Relaxed structures: SrMgZnGa2

Hydrostatic pressure was applied to SrMgZnGa2. The atoms and the lattice relaxed at each pressure.

SrMgZnGa2 (I-4m2), relaxed in PBEsol (our DFT code):
{"group": "I-4m2", "cell": {"a": 4.359, "c": 11.266}, "sites": [["Ga", "4e", 0, 0, 0.3883], ["Mg", "2c", 0, 0.5, 0.25], ["Sr", "2a", 0, 0, 0], ["Zn", "2d", 0, 0.5, 0.75]]}

SrMgZnGa2 (I-4m2), relaxed in WC (GPAW):
{"group": "I-4m2", "cell": {"a": 4.369, "c": 11.339}, "sites": [["Ga", "4e", 0, 0, 0.3881], ["Mg", "2c", 0, 0.5, 0.25], ["Sr", "2a", 0, 0, 0], ["Zn", "2d", 0, 0.5, 0.75]]}

SrMgZnGa2 (I-4m2), relaxed in vdW-DF3-opt1 (Quantum ESPRESSO):
{"group": "I-4m2", "cell": {"a": 4.351, "c": 11.267}, "sites": [["Ga", "4e", 0, 0, 0.388], ["Mg", "2c", 0, 0.5, 0.25], ["Sr", "2a", 0, 0, 0], ["Zn", "2d", 0, 0.5, 0.75]]}

SrMgZnGa2 (I-4m2), relaxed in r2SCAN+D3(BJ) (our DFT code):
{"group": "I-4m2", "cell": {"a": 4.366, "c": 11.239}, "sites": [["Ga", "4e", 0, 0, 0.3881], ["Mg", "2c", 0, 0.5, 0.25], ["Sr", "2a", 0, 0, 0], ["Zn", "2d", 0, 0.5, 0.75]]}

SrMgZnGa2 (I-4m2), relaxed in optB88-vdW (SIESTA):
{"group": "I-4m2", "cell": {"a": 4.397, "c": 11.445}, "sites": [["Ga", "4e", 0, 0, 0.3878], ["Mg", "2c", 0, 0.5, 0.25], ["Sr", "2a", 0, 0, 0], ["Zn", "2d", 0, 0.5, 0.75]]}

SrMgZnGa2 (I-4m2), at 1 GPa, relaxed in r2SCAN (our DFT code):
{"group": "I-4m2", "cell": {"a": 4.371, "c": 11.248}, "sites": [["Ga", "4e", 0, 0, 0.388], ["Mg", "2c", 0, 0.5, 0.25], ["Sr", "2a", 0, 0, 0], ["Zn", "2d", 0, 0.5, 0.75]]}

SrMgZnGa2 (I-4m2), at 1 GPa, relaxed in PBEsol (our DFT code):
{"group": "I-4m2", "cell": {"a": 4.33, "c": 11.202}, "sites": [["Ga", "4e", 0, 0, 0.3884], ["Mg", "2c", 0, 0.5, 0.25], ["Sr", "2a", 0, 0, 0], ["Zn", "2d", 0, 0.5, 0.75]]}

SrMgZnGa2 (I-4m2), at 1 GPa, relaxed in WC (GPAW):
{"group": "I-4m2", "cell": {"a": 4.339, "c": 11.276}, "sites": [["Ga", "4e", 0, 0, 0.3882], ["Mg", "2c", 0, 0.5, 0.25], ["Sr", "2a", 0, 0, 0], ["Zn", "2d", 0, 0.5, 0.75]]}

SrMgZnGa2 (I-4m2), at 1 GPa, relaxed in vdW-DF3-opt1 (Quantum ESPRESSO):
{"group": "I-4m2", "cell": {"a": 4.322, "c": 11.202}, "sites": [["Ga", "4e", 0, 0, 0.3881], ["Mg", "2c", 0, 0.5, 0.25], ["Sr", "2a", 0, 0, 0], ["Zn", "2d", 0, 0.5, 0.75]]}

SrMgZnGa2 (I-4m2), at 1 GPa, relaxed in r2SCAN+D3(BJ) (our DFT code):
{"group": "I-4m2", "cell": {"a": 4.339, "c": 11.177}, "sites": [["Ga", "4e", 0, 0, 0.3881], ["Mg", "2c", 0, 0.5, 0.25], ["Sr", "2a", 0, 0, 0], ["Zn", "2d", 0, 0.5, 0.75]]}

SrMgZnGa2 (I-4m2), at 1 GPa, relaxed in HSE06 (our DFT code):
{"group": "I-4m2", "cell": {"a": 4.415, "c": 11.303}, "sites": [["Ga", "4e", 0, 0, 0.3892], ["Mg", "2c", 0, 0.5, 0.25], ["Sr", "2a", 0, 0, 0], ["Zn", "2d", 0, 0.5, 0.75]]}

SrMgZnGa2 (I-4m2), at 1 GPa, relaxed in HISS (our DFT code):
{"group": "I-4m2", "cell": {"a": 4.405, "c": 11.256}, "sites": [["Ga", "4e", 0, 0, 0.3896], ["Mg", "2c", 0, 0.5, 0.25], ["Sr", "2a", 0, 0, 0], ["Zn", "2d", 0, 0.5, 0.75]]}

SrMgZnGa2 (I-4m2), at 1 GPa, relaxed in optB88-vdW (SIESTA):
{"group": "I-4m2", "cell": {"a": 4.369, "c": 11.371}, "sites": [["Ga", "4e", 0, 0, 0.3879], ["Mg", "2c", 0, 0.5, 0.25], ["Sr", "2a", 0, 0, 0], ["Zn", "2d", 0, 0.5, 0.75]]}

SrMgZnGa2 (I-4m2), at 2 GPa, relaxed in r2SCAN (our DFT code):
{"group": "I-4m2", "cell": {"a": 4.344, "c": 11.187}, "sites": [["Ga", "4e", 0, 0, 0.388], ["Mg", "2c", 0, 0.5, 0.25], ["Sr", "2a", 0, 0, 0], ["Zn", "2d", 0, 0.5, 0.75]]}

SrMgZnGa2 (I-4m2), at 2 GPa, relaxed in PBEsol (our DFT code):
{"group": "I-4m2", "cell": {"a": 4.303, "c": 11.143}, "sites": [["Ga", "4e", 0, 0, 0.3885], ["Mg", "2c", 0, 0.5, 0.25], ["Sr", "2a", 0, 0, 0], ["Zn", "2d", 0, 0.5, 0.75]]}

SrMgZnGa2 (I-4m2), at 2 GPa, relaxed in WC (GPAW):
{"group": "I-4m2", "cell": {"a": 4.312, "c": 11.218}, "sites": [["Ga", "4e", 0, 0, 0.3883], ["Mg", "2c", 0, 0.5, 0.25], ["Sr", "2a", 0, 0, 0], ["Zn", "2d", 0, 0.5, 0.75]]}

SrMgZnGa2 (I-4m2), at 2 GPa, relaxed in vdW-DF3-opt1 (Quantum ESPRESSO):
{"group": "I-4m2", "cell": {"a": 4.296, "c": 11.142}, "sites": [["Ga", "4e", 0, 0, 0.3882], ["Mg", "2c", 0, 0.5, 0.25], ["Sr", "2a", 0, 0, 0], ["Zn", "2d", 0, 0.5, 0.75]]}

SrMgZnGa2 (I-4m2), at 2 GPa, relaxed in r2SCAN+D3(BJ) (our DFT code):
{"group": "I-4m2", "cell": {"a": 4.314, "c": 11.12}, "sites": [["Ga", "4e", 0, 0, 0.3881], ["Mg", "2c", 0, 0.5, 0.25], ["Sr", "2a", 0, 0, 0], ["Zn", "2d", 0, 0.5, 0.75]]}

SrMgZnGa2 (I-4m2), at 2 GPa, relaxed in HSE06 (our DFT code):
{"group": "I-4m2", "cell": {"a": 4.385, "c": 11.243}, "sites": [["Ga", "4e", 0, 0, 0.3892], ["Mg", "2c", 0, 0.5, 0.25], ["Sr", "2a", 0, 0, 0], ["Zn", "2d", 0, 0.5, 0.75]]}

SrMgZnGa2 (I-4m2), at 2 GPa, relaxed in HISS (our DFT code):
{"group": "I-4m2", "cell": {"a": 4.376, "c": 11.198}, "sites": [["Ga", "4e", 0, 0, 0.3896], ["Mg", "2c", 0, 0.5, 0.25], ["Sr", "2a", 0, 0, 0], ["Zn", "2d", 0, 0.5, 0.75]]}

SrMgZnGa2 (I-4m2), at 2 GPa, relaxed in optB88-vdW (SIESTA):
{"group": "I-4m2", "cell": {"a": 4.34, "c": 11.324}, "sites": [["Ga", "4e", 0, 0, 0.388], ["Mg", "2c", 0, 0.5, 0.25], ["Sr", "2a", 0, 0, 0], ["Zn", "2d", 0, 0.5, 0.75]]}

SrMgZnGa2 (I-4m2), at 3 GPa, relaxed in r2SCAN (our DFT code):
{"group": "I-4m2", "cell": {"a": 4.32, "c": 11.131}, "sites": [["Ga", "4e", 0, 0, 0.3881], ["Mg", "2c", 0, 0.5, 0.25], ["Sr", "2a", 0, 0, 0], ["Zn", "2d", 0, 0.5, 0.75]]}

SrMgZnGa2 (I-4m2), at 3 GPa, relaxed in PBEsol (our DFT code):
{"group": "I-4m2", "cell": {"a": 4.279, "c": 11.089}, "sites": [["Ga", "4e", 0, 0, 0.3885], ["Mg", "2c", 0, 0.5, 0.25], ["Sr", "2a", 0, 0, 0], ["Zn", "2d", 0, 0.5, 0.75]]}

SrMgZnGa2 (I-4m2), at 3 GPa, relaxed in WC (GPAW):
{"group": "I-4m2", "cell": {"a": 4.287, "c": 11.165}, "sites": [["Ga", "4e", 0, 0, 0.3883], ["Mg", "2c", 0, 0.5, 0.25], ["Sr", "2a", 0, 0, 0], ["Zn", "2d", 0, 0.5, 0.75]]}

SrMgZnGa2 (I-4m2), at 3 GPa, relaxed in vdW-DF3-opt1 (Quantum ESPRESSO):
{"group": "I-4m2", "cell": {"a": 4.272, "c": 11.089}, "sites": [["Ga", "4e", 0, 0, 0.3883], ["Mg", "2c", 0, 0.5, 0.25], ["Sr", "2a", 0, 0, 0], ["Zn", "2d", 0, 0.5, 0.75]]}

SrMgZnGa2 (I-4m2), at 3 GPa, relaxed in r2SCAN+D3(BJ) (our DFT code):
{"group": "I-4m2", "cell": {"a": 4.291, "c": 11.067}, "sites": [["Ga", "4e", 0, 0, 0.3881], ["Mg", "2c", 0, 0.5, 0.25], ["Sr", "2a", 0, 0, 0], ["Zn", "2d", 0, 0.5, 0.75]]}

SrMgZnGa2 (I-4m2), at 3 GPa, relaxed in HSE06 (our DFT code):
{"group": "I-4m2", "cell": {"a": 4.358, "c": 11.188}, "sites": [["Ga", "4e", 0, 0, 0.3893], ["Mg", "2c", 0, 0.5, 0.25], ["Sr", "2a", 0, 0, 0], ["Zn", "2d", 0, 0.5, 0.75]]}

SrMgZnGa2 (I-4m2), at 3 GPa, relaxed in HISS (our DFT code):
{"group": "I-4m2", "cell": {"a": 4.349, "c": 11.144}, "sites": [["Ga", "4e", 0, 0, 0.3896], ["Mg", "2c", 0, 0.5, 0.25], ["Sr", "2a", 0, 0, 0], ["Zn", "2d", 0, 0.5, 0.75]]}

SrMgZnGa2 (I-4m2), at 3 GPa, relaxed in optB88-vdW (SIESTA):
{"group": "I-4m2", "cell": {"a": 4.314, "c": 11.263}, "sites": [["Ga", "4e", 0, 0, 0.388], ["Mg", "2c", 0, 0.5, 0.25], ["Sr", "2a", 0, 0, 0], ["Zn", "2d", 0, 0.5, 0.75]]}

SrMgZnGa2 (I-4m2), at 4 GPa, relaxed in r2SCAN (our DFT code):
{"group": "I-4m2", "cell": {"a": 4.298, "c": 11.079}, "sites": [["Ga", "4e", 0, 0, 0.3881], ["Mg", "2c", 0, 0.5, 0.25], ["Sr", "2a", 0, 0, 0], ["Zn", "2d", 0, 0.5, 0.75]]}

SrMgZnGa2 (I-4m2), at 4 GPa, relaxed in PBEsol (our DFT code):
{"group": "I-4m2", "cell": {"a": 4.256, "c": 11.039}, "sites": [["Ga", "4e", 0, 0, 0.3885], ["Mg", "2c", 0, 0.5, 0.25], ["Sr", "2a", 0, 0, 0], ["Zn", "2d", 0, 0.5, 0.75]]}

SrMgZnGa2 (I-4m2), at 4 GPa, relaxed in WC (GPAW):
{"group": "I-4m2", "cell": {"a": 4.264, "c": 11.116}, "sites": [["Ga", "4e", 0, 0, 0.3884], ["Mg", "2c", 0, 0.5, 0.25], ["Sr", "2a", 0, 0, 0], ["Zn", "2d", 0, 0.5, 0.75]]}

SrMgZnGa2 (I-4m2), at 4 GPa, relaxed in vdW-DF3-opt1 (Quantum ESPRESSO):
{"group": "I-4m2", "cell": {"a": 4.249, "c": 11.038}, "sites": [["Ga", "4e", 0, 0, 0.3883], ["Mg", "2c", 0, 0.5, 0.25], ["Sr", "2a", 0, 0, 0], ["Zn", "2d", 0, 0.5, 0.75]]}

SrMgZnGa2 (I-4m2), at 4 GPa, relaxed in r2SCAN+D3(BJ) (our DFT code):
{"group": "I-4m2", "cell": {"a": 4.27, "c": 11.017}, "sites": [["Ga", "4e", 0, 0, 0.3882], ["Mg", "2c", 0, 0.5, 0.25], ["Sr", "2a", 0, 0, 0], ["Zn", "2d", 0, 0.5, 0.75]]}

SrMgZnGa2 (I-4m2), at 4 GPa, relaxed in HSE06 (our DFT code):
{"group": "I-4m2", "cell": {"a": 4.332, "c": 11.137}, "sites": [["Ga", "4e", 0, 0, 0.3893], ["Mg", "2c", 0, 0.5, 0.25], ["Sr", "2a", 0, 0, 0], ["Zn", "2d", 0, 0.5, 0.75]]}

SrMgZnGa2 (I-4m2), at 4 GPa, relaxed in HISS (our DFT code):
{"group": "I-4m2", "cell": {"a": 4.324, "c": 11.095}, "sites": [["Ga", "4e", 0, 0, 0.3896], ["Mg", "2c", 0, 0.5, 0.25], ["Sr", "2a", 0, 0, 0], ["Zn", "2d", 0, 0.5, 0.75]]}

SrMgZnGa2 (I-4m2), at 4 GPa, relaxed in optB88-vdW (SIESTA):
{"group": "I-4m2", "cell": {"a": 4.292, "c": 11.201}, "sites": [["Ga", "4e", 0, 0, 0.3882], ["Mg", "2c", 0, 0.5, 0.25], ["Sr", "2a", 0, 0, 0], ["Zn", "2d", 0, 0.5, 0.75]]}
